Relaxed structures: Sc2SeTe2

Sheets with different numbers of (0001) layers were taken from layered Sc2SeTe2, stacked as in the bulk. Each sheet stands free in vacuum, and its atoms and in-plane lattice relaxed.

A sheet of Sc2SeTe2 (R-3m), 1 layer, relaxed in PBE+D3(BJ) (VASP):
5
Lattice="3.9491 0 0 -1.9745 3.42 0 0 0 19.6718" pbc="T T F"
Te 0 2.28 6.498
Sc 0 0 8.153
Se 1.975 1.14 9.836
Sc 0 2.28 11.519
Te 0 0 13.174

A sheet of Sc2SeTe2 (R-3m), 2 layers, relaxed in PBE+D3(BJ) (VASP):
10
Lattice="3.937 0 0 -1.9685 3.4096 0 0 0 29.3567" pbc="T T F"
Te 0 2.273 6.48
Sc 0 0 8.145
Se 1.969 1.137 9.825
Sc 0 2.273 11.499
Te 0 0 13.162
Te 1.969 1.137 16.195
Sc 0 2.273 17.857
Se 0 0 19.532
Sc 1.969 1.137 21.212
Te 0 2.273 22.876

A sheet of Sc2SeTe2 (R-3m), 3 layers, relaxed in PBE+D3(BJ) (VASP):
15
Lattice="3.9331 0 0 -1.9666 3.4062 0 0 0 39.0415" pbc="T T F"
Te 0 2.271 6.455
Sc 0 0 8.123
Se 1.967 1.135 9.803
Sc 0 2.271 11.48
Te 0 0 13.145
Te 1.967 1.135 16.182
Sc 0 2.271 17.85
Se 0 0 19.521
Sc 1.967 1.135 21.192
Te 0 2.271 22.859
Te 0 0 25.896
Sc 1.967 1.135 27.562
Se 0 2.271 29.238
Sc 0 0 30.919
Te 1.967 1.135 32.586
